Relaxed structures: C30H12O4

Hydrostatic pressure was applied to C30H12O4. The atoms and the lattice relaxed at each pressure.

C30H12O4 (P-1), at 6 GPa, relaxed in r2SCAN+D3(BJ) (our DFT code):
{"group": "P-1", "cell": {"a": 8.38, "b": 8.965, "c": 11.074, "alpha": 77.0, "beta": 76.04, "gamma": 63.57}, "sites": [["C", "2i", 0.0152, 0.9001, 0.4149], ["C", "2i", 0.0309, 0.8006, 0.33], ["C", "2i", 0.0732, 0.1231, 0.46], ["C", "2i", 0.0887, 0.0205, 0.374], ["C", "2i", 0.1189, 0.6541, 0.9341], ["C", "2i", 0.1289, 0.8072, 0.2101], ["C", "2i", 0.1339, 0.3358, 0.5181], ["C", "2i", 0.136, 0.5602, 0.8436], ["C", "2i", 0.1432, 0.2437, 0.4237], ["C", "2i", 0.1717, 0.7842, 0.9022], ["C", "2i", 0.1814, 0.0348, 0.2512], ["C", "2i", 0.2044, 0.9214, 0.1725], ["C", "2i", 0.2087, 0.5969, 0.7219], ["C", "2i", 0.2296, 0.2689, 0.2967], ["C", "2i", 0.2516, 0.1611, 0.2117], ["C", "2i", 0.2534, 0.82, 0.7796], ["C", "2i", 0.2753, 0.7215, 0.688], ["C", "2i", 0.2757, 0.0709, 0.8262], ["C", "2i", 0.2975, 0.393, 0.2521], ["C", "2i", 0.3167, 0.9508, 0.7436], ["C", "2i", 0.3421, 0.18, 0.0889], ["C", "2i", 0.3627, 0.7512, 0.5624], ["C", "2i", 0.378, 0.665, 0.4658], ["C", "2i", 0.382, 0.4102, 0.1306], ["C", "2i", 0.405, 0.303, 0.048], ["C", "2i", 0.4097, 0.9719, 0.6238], ["C", "2i", 0.4332, 0.8726, 0.5328], ["C", "2i", 0.4589, 0.1924, 0.6787], ["C", "2i", 0.4658, 0.6916, 0.3471], ["C", "2i", 0.4779, 0.0976, 0.5894], ["H", "2i", 0.0585, 0.6288, 0.0294], ["H", "2i", 0.0924, 0.4593, 0.8672], ["H", "2i", 0.1431, 0.7227, 0.149], ["H", "2i", 0.1467, 0.8631, 0.9705], ["H", "2i", 0.2141, 0.5281, 0.6519], ["H", "2i", 0.2808, 0.9246, 0.0797], ["H", "2i", 0.2838, 0.474, 0.3156], ["H", "2i", 0.3183, 0.5769, 0.4841], ["H", "2i", 0.3571, 0.1005, 0.0238], ["H", "2i", 0.4327, 0.5065, 0.0995], ["H", "2i", 0.4692, 0.3167, 0.9516], ["H", "2i", 0.4779, 0.6242, 0.2739], ["O", "2i", 0.0492, 0.3073, 0.6382], ["O", "2i", 0.1659, 0.0949, 0.9214], ["O", "2i", 0.196, 0.4386, 0.504], ["O", "2i", 0.3652, 0.1753, 0.7944]]}

C30H12O4 (P-1), at 6 GPa, relaxed in r2SCAN+rVV10 (our DFT code):
{"group": "P-1", "cell": {"a": 8.37, "b": 8.961, "c": 11.07, "alpha": 76.97, "beta": 76.14, "gamma": 63.44}, "sites": [["C", "2i", 0.0151, 0.9002, 0.4149], ["C", "2i", 0.0308, 0.8008, 0.3299], ["C", "2i", 0.0731, 0.1231, 0.4601], ["C", "2i", 0.0886, 0.0206, 0.374], ["C", "2i", 0.1188, 0.6543, 0.9341], ["C", "2i", 0.1288, 0.8073, 0.2101], ["C", "2i", 0.1339, 0.3358, 0.5183], ["C", "2i", 0.136, 0.5603, 0.8436], ["C", "2i", 0.1431, 0.2438, 0.4239], ["C", "2i", 0.1715, 0.7847, 0.9021], ["C", "2i", 0.1812, 0.035, 0.2513], ["C", "2i", 0.2042, 0.9216, 0.1725], ["C", "2i", 0.2086, 0.597, 0.7218], ["C", "2i", 0.2296, 0.269, 0.2969], ["C", "2i", 0.2514, 0.1612, 0.2119], ["C", "2i", 0.2533, 0.8204, 0.7796], ["C", "2i", 0.2752, 0.7218, 0.688], ["C", "2i", 0.2759, 0.0712, 0.8261], ["C", "2i", 0.2977, 0.393, 0.2525], ["C", "2i", 0.3167, 0.951, 0.7435], ["C", "2i", 0.3422, 0.18, 0.0891], ["C", "2i", 0.3627, 0.7514, 0.5624], ["C", "2i", 0.3777, 0.665, 0.4659], ["C", "2i", 0.3824, 0.4101, 0.1309], ["C", "2i", 0.4053, 0.3029, 0.0483], ["C", "2i", 0.4098, 0.972, 0.6238], ["C", "2i", 0.4332, 0.8727, 0.5328], ["C", "2i", 0.4591, 0.1925, 0.6786], ["C", "2i", 0.4656, 0.6916, 0.3472], ["C", "2i", 0.478, 0.0976, 0.5894], ["H", "2i", 0.0584, 0.6291, 0.0295], ["H", "2i", 0.0925, 0.4591, 0.8672], ["H", "2i", 0.143, 0.7227, 0.1489], ["H", "2i", 0.1462, 0.8639, 0.9705], ["H", "2i", 0.2139, 0.5281, 0.6518], ["H", "2i", 0.2809, 0.9247, 0.0797], ["H", "2i", 0.2842, 0.474, 0.3161], ["H", "2i", 0.3178, 0.577, 0.4842], ["H", "2i", 0.3572, 0.1003, 0.0239], ["H", "2i", 0.4334, 0.5063, 0.1], ["H", "2i", 0.4697, 0.3164, 0.9517], ["H", "2i", 0.4776, 0.6241, 0.2739], ["O", "2i", 0.0494, 0.3072, 0.6385], ["O", "2i", 0.166, 0.0954, 0.9213], ["O", "2i", 0.1959, 0.4388, 0.5043], ["O", "2i", 0.3656, 0.1754, 0.7944]]}

C30H12O4 (P-1), at 8 GPa, relaxed in HSE06+D3 (VASP):
{"group": "P-1", "cell": {"a": 8.32, "b": 8.901, "c": 10.997, "alpha": 77.06, "beta": 76.1, "gamma": 63.42}, "sites": [["C", "2i", 0.0153, 0.8999, 0.4142], ["C", "2i", 0.0306, 0.8004, 0.329], ["C", "2i", 0.0734, 0.1237, 0.46], ["C", "2i", 0.0888, 0.0207, 0.3734], ["C", "2i", 0.1182, 0.6518, 0.9343], ["C", "2i", 0.1297, 0.8064, 0.2088], ["C", "2i", 0.1338, 0.3363, 0.5192], ["C", "2i", 0.1352, 0.5581, 0.843], ["C", "2i", 0.1433, 0.2443, 0.4238], ["C", "2i", 0.1718, 0.782, 0.9027], ["C", "2i", 0.1818, 0.035, 0.2505], ["C", "2i", 0.2058, 0.9204, 0.1715], ["C", "2i", 0.2084, 0.5951, 0.7211], ["C", "2i", 0.2299, 0.2698, 0.2963], ["C", "2i", 0.2517, 0.1621, 0.2109], ["C", "2i", 0.2539, 0.8179, 0.7799], ["C", "2i", 0.2754, 0.72, 0.6877], ["C", "2i", 0.2765, 0.0699, 0.8274], ["C", "2i", 0.2984, 0.394, 0.252], ["C", "2i", 0.3172, 0.9493, 0.7441], ["C", "2i", 0.3425, 0.181, 0.0877], ["C", "2i", 0.3628, 0.7503, 0.5616], ["C", "2i", 0.3782, 0.6639, 0.4643], ["C", "2i", 0.3831, 0.4114, 0.1301], ["C", "2i", 0.4056, 0.3042, 0.0468], ["C", "2i", 0.41, 0.971, 0.6244], ["C", "2i", 0.4331, 0.872, 0.5324], ["C", "2i", 0.4593, 0.192, 0.6802], ["C", "2i", 0.4658, 0.6911, 0.3452], ["C", "2i", 0.4782, 0.0976, 0.5902], ["H", "2i", 0.0569, 0.6267, 0.0299], ["H", "2i", 0.0908, 0.4571, 0.8659], ["H", "2i", 0.1448, 0.7209, 0.1474], ["H", "2i", 0.1465, 0.8614, 0.9715], ["H", "2i", 0.2129, 0.527, 0.6501], ["H", "2i", 0.2839, 0.9227, 0.0786], ["H", "2i", 0.2858, 0.4744, 0.3164], ["H", "2i", 0.3186, 0.575, 0.4825], ["H", "2i", 0.3574, 0.1009, 0.0223], ["H", "2i", 0.4348, 0.5076, 0.0993], ["H", "2i", 0.4701, 0.3178, 0.9498], ["H", "2i", 0.4783, 0.6233, 0.2715], ["O", "2i", 0.0501, 0.3077, 0.6388], ["O", "2i", 0.1659, 0.093, 0.9234], ["O", "2i", 0.1962, 0.4403, 0.5043], ["O", "2i", 0.3652, 0.1739, 0.7961]]}

C30H12O4 (P-1), at 8 GPa, relaxed in rVV10 (our DFT code):
{"group": "P-1", "cell": {"a": 8.336, "b": 8.951, "c": 11.025, "alpha": 76.97, "beta": 76.24, "gamma": 63.01}, "sites": [["C", "2i", 0.0152, 0.8996, 0.414], ["C", "2i", 0.0312, 0.7997, 0.328], ["C", "2i", 0.073, 0.1237, 0.4598], ["C", "2i", 0.0885, 0.0209, 0.3729], ["C", "2i", 0.1173, 0.6499, 0.9346], ["C", "2i", 0.1313, 0.805, 0.2077], ["C", "2i", 0.1332, 0.5575, 0.8423], ["C", "2i", 0.1353, 0.3366, 0.5181], ["C", "2i", 0.1432, 0.245, 0.4231], ["C", "2i", 0.1722, 0.7795, 0.9035], ["C", "2i", 0.1824, 0.0347, 0.2493], ["C", "2i", 0.2072, 0.5948, 0.72], ["C", "2i", 0.2077, 0.9192, 0.1703], ["C", "2i", 0.2295, 0.2706, 0.2951], ["C", "2i", 0.2522, 0.1618, 0.2094], ["C", "2i", 0.2546, 0.8161, 0.7805], ["C", "2i", 0.2732, 0.0687, 0.8291], ["C", "2i", 0.2761, 0.7186, 0.6871], ["C", "2i", 0.2975, 0.3954, 0.2502], ["C", "2i", 0.317, 0.948, 0.7453], ["C", "2i", 0.3437, 0.1804, 0.0857], ["C", "2i", 0.364, 0.7492, 0.561], ["C", "2i", 0.3793, 0.6634, 0.463], ["C", "2i", 0.3821, 0.4128, 0.1276], ["C", "2i", 0.4057, 0.3048, 0.0442], ["C", "2i", 0.4104, 0.9704, 0.6247], ["C", "2i", 0.4341, 0.8715, 0.5322], ["C", "2i", 0.4575, 0.1927, 0.6815], ["C", "2i", 0.4675, 0.6906, 0.3435], ["C", "2i", 0.4772, 0.0976, 0.591], ["H", "2i", 0.0558, 0.6246, 0.0304], ["H", "2i", 0.0877, 0.4572, 0.8644], ["H", "2i", 0.147, 0.7188, 0.1465], ["H", "2i", 0.1471, 0.8584, 0.9728], ["H", "2i", 0.2107, 0.5276, 0.6486], ["H", "2i", 0.2842, 0.4768, 0.3144], ["H", "2i", 0.2877, 0.9201, 0.0777], ["H", "2i", 0.3189, 0.5754, 0.4807], ["H", "2i", 0.36, 0.0995, 0.0203], ["H", "2i", 0.4323, 0.5102, 0.0965], ["H", "2i", 0.4697, 0.3188, 0.9468], ["H", "2i", 0.4792, 0.6236, 0.2691], ["O", "2i", 0.0503, 0.3087, 0.6406], ["O", "2i", 0.1602, 0.0936, 0.9247], ["O", "2i", 0.1983, 0.4402, 0.5033], ["O", "2i", 0.3625, 0.1755, 0.7985]]}

C30H12O4 (P-1), at 8 GPa, relaxed in r2SCAN+D3(BJ) (our DFT code):
{"group": "P-1", "cell": {"a": 8.294, "b": 8.896, "c": 10.962, "alpha": 76.88, "beta": 76.45, "gamma": 62.98}, "sites": [["C", "2i", 0.015, 0.8996, 0.4142], ["C", "2i", 0.0307, 0.7997, 0.3285], ["C", "2i", 0.0729, 0.1237, 0.4599], ["C", "2i", 0.0883, 0.0209, 0.3731], ["C", "2i", 0.1186, 0.6517, 0.9354], ["C", "2i", 0.13, 0.8055, 0.2083], ["C", "2i", 0.1344, 0.3367, 0.5188], ["C", "2i", 0.1352, 0.5581, 0.8439], ["C", "2i", 0.1429, 0.245, 0.4235], ["C", "2i", 0.1718, 0.7824, 0.9037], ["C", "2i", 0.1815, 0.035, 0.2497], ["C", "2i", 0.206, 0.9199, 0.1708], ["C", "2i", 0.208, 0.5952, 0.7216], ["C", "2i", 0.2293, 0.2705, 0.2958], ["C", "2i", 0.2517, 0.1618, 0.2102], ["C", "2i", 0.254, 0.8183, 0.7807], ["C", "2i", 0.275, 0.0709, 0.8279], ["C", "2i", 0.2758, 0.7196, 0.6881], ["C", "2i", 0.2979, 0.3949, 0.2512], ["C", "2i", 0.3172, 0.9496, 0.7449], ["C", "2i", 0.3435, 0.18, 0.0869], ["C", "2i", 0.3635, 0.7496, 0.562], ["C", "2i", 0.3784, 0.6634, 0.4644], ["C", "2i", 0.3831, 0.4116, 0.129], ["C", "2i", 0.4064, 0.3037, 0.0458], ["C", "2i", 0.4105, 0.9711, 0.6245], ["C", "2i", 0.4339, 0.8716, 0.5326], ["C", "2i", 0.4586, 0.1931, 0.6806], ["C", "2i", 0.4662, 0.6903, 0.3449], ["C", "2i", 0.4779, 0.0979, 0.5904], ["H", "2i", 0.0582, 0.6263, 0.0312], ["H", "2i", 0.091, 0.4569, 0.867], ["H", "2i", 0.1452, 0.7197, 0.1471], ["H", "2i", 0.1463, 0.862, 0.9724], ["H", "2i", 0.2123, 0.5272, 0.6506], ["H", "2i", 0.2848, 0.9215, 0.0781], ["H", "2i", 0.2849, 0.476, 0.3153], ["H", "2i", 0.3179, 0.5756, 0.4824], ["H", "2i", 0.3595, 0.0991, 0.0217], ["H", "2i", 0.4342, 0.5082, 0.098], ["H", "2i", 0.4709, 0.317, 0.9488], ["H", "2i", 0.4778, 0.623, 0.271], ["O", "2i", 0.0504, 0.3082, 0.6399], ["O", "2i", 0.163, 0.0962, 0.9229], ["O", "2i", 0.1967, 0.4401, 0.5042], ["O", "2i", 0.3647, 0.1757, 0.7969]]}

C30H12O4 (P-1), at 8 GPa, relaxed in r2SCAN+rVV10 (our DFT code):
{"group": "P-1", "cell": {"a": 8.282, "b": 8.896, "c": 10.959, "alpha": 76.85, "beta": 76.54, "gamma": 62.87}, "sites": [["C", "2i", 0.0149, 0.8998, 0.4141], ["C", "2i", 0.0306, 0.8, 0.3284], ["C", "2i", 0.0728, 0.1238, 0.46], ["C", "2i", 0.088, 0.0211, 0.3732], ["C", "2i", 0.119, 0.6521, 0.9358], ["C", "2i", 0.1298, 0.8059, 0.2082], ["C", "2i", 0.1343, 0.3365, 0.5191], ["C", "2i", 0.1357, 0.558, 0.8444], ["C", "2i", 0.1427, 0.2451, 0.4238], ["C", "2i", 0.1717, 0.7832, 0.9039], ["C", "2i", 0.1811, 0.0355, 0.2498], ["C", "2i", 0.2057, 0.9205, 0.1708], ["C", "2i", 0.2081, 0.5953, 0.722], ["C", "2i", 0.2291, 0.2708, 0.2961], ["C", "2i", 0.2514, 0.1622, 0.2105], ["C", "2i", 0.2538, 0.8189, 0.7807], ["C", "2i", 0.2753, 0.0714, 0.8276], ["C", "2i", 0.2757, 0.72, 0.6884], ["C", "2i", 0.2981, 0.395, 0.2517], ["C", "2i", 0.3172, 0.9501, 0.7448], ["C", "2i", 0.3435, 0.1802, 0.0872], ["C", "2i", 0.3633, 0.7498, 0.5622], ["C", "2i", 0.3779, 0.6636, 0.4648], ["C", "2i", 0.3836, 0.4115, 0.1295], ["C", "2i", 0.4068, 0.3036, 0.0462], ["C", "2i", 0.4105, 0.9712, 0.6245], ["C", "2i", 0.4338, 0.8717, 0.5328], ["C", "2i", 0.4591, 0.1932, 0.6803], ["C", "2i", 0.4657, 0.6902, 0.3453], ["C", "2i", 0.4782, 0.0979, 0.5903], ["H", "2i", 0.0589, 0.6264, 0.0318], ["H", "2i", 0.092, 0.4564, 0.8678], ["H", "2i", 0.1453, 0.7198, 0.1469], ["H", "2i", 0.1459, 0.8632, 0.9725], ["H", "2i", 0.2123, 0.5271, 0.651], ["H", "2i", 0.2848, 0.922, 0.0781], ["H", "2i", 0.2853, 0.476, 0.3159], ["H", "2i", 0.3171, 0.5758, 0.483], ["H", "2i", 0.3594, 0.0993, 0.0219], ["H", "2i", 0.4354, 0.5078, 0.0987], ["H", "2i", 0.4718, 0.3167, 0.9492], ["H", "2i", 0.4771, 0.6228, 0.2713], ["O", "2i", 0.0505, 0.308, 0.6402], ["O", "2i", 0.1631, 0.097, 0.9226], ["O", "2i", 0.1966, 0.4401, 0.5046], ["O", "2i", 0.3654, 0.1759, 0.7967]]}
